Relaxed structures: Co2Al3

In Co2Al3, every Co atom was replaced by Ti or Cu. Each began in the structure of Co2Al3, and the atoms and the lattice relaxed within its symmetry.

Cu2Al3 (R-3m), relaxed in PBEsol (VASP):
{"group": "R-3m", "cell": {"a": 2.803, "c": 30.699}, "sites": [["Al", "3a", 0, 0, 0], ["Al", "6c", 0, 0, 0.2039], ["Cu", "6c", 0, 0, 0.3985]]}

Ti2Al3 (R-3m), held on the lattice of Co2Al3, relaxed in PBEsol (VASP):
{"group": "R-3m", "cell": {"a": 2.726, "c": 29.712}, "sites": [["Al", "3a", 0, 0, 0], ["Al", "6c", 0, 0, 0.1999], ["Ti", "6c", 0, 0, 0.3999]]}
